Computed properties of SrCaNiSi3 (P-62m)

SrCaNiSi3 was built from Ba2NiSi3 (P-62m) by replacing Ba by Ca, then replacing 50% of the Ca by Sr in an ordered pattern.

How was it computed?
The geometry is from r2SCAN (VASP, 450 eV cutoff) under symmetry constraints. Values from PBEsol (VASP) and the machine-learned potential SevenNet-l3i5 follow a separate relaxation.

Computing times, on virtual CPUs of a shared Intel Xeon server
Method | k-points | One run
r2SCAN (VASP) | 4×4×8 | not given
r2SCAN (GPAW) | 4×4×8 | 58 min on 8 CPUs
PBEsol (VASP) | 4×4×8 | not given
SevenNet-l3i5 | n/a | under 1 s on 1 CPU
One run is the wall time to compute the 18-atom cell from scratch, at fixed geometry with those k-points, plus any analysis of its bands, orbitals and charges, which differs between methods.

The properties listed below are for a state with no moment on Ni. The density of states is a broadened average over interpolated bands, and can be 20% or more from the value at the Fermi level itself.

Where are the atoms?
The crystal is hexagonal (P-62m). Its primitive cell in POSCAR format:
SrCaNiSi3
1.0
10.6512 0 0
-5.3256 9.2242 0
0 0 3.7864
Si Ni Ca Sr
9 3 3 3
Direct
0 0.1325 0.5
0.1325 0 0.5
0.8675 0.8675 0.5
0.526 0.3134 0.5
0.7873 0.474 0.5
0.6866 0.2127 0.5
0.2127 0.6866 0.5
0.3134 0.526 0.5
0.474 0.7873 0.5
0 0 0
0.6667 0.3333 0
0.3333 0.6667 0
0 0.7204 0
0.7204 0 0
0.2796 0.2796 0
0 0.3851 0
0.3851 0 0
0.6149 0.6149 0

What does the calculation predict?
Property | r2SCAN | PBEsol | SevenNet-l3i5
Formation energy (eV/atom) | −0.542 | −0.548 | −0.500
Volume per atom (Å³) | 20.67 | 20.00 | 20.51
Density of states within 0.4 eV of E_F (states/eV per atom) | 0.31 | 0.37 | n/a

It has no band gap in r2SCAN, and the states at the Fermi level are mainly Ni d and Si p.

What is known of its stability?
Its r2SCAN energy of mixing from Ca2NiSi3 and Sr2NiSi3 in the P-62m structure is −19 meV/atom.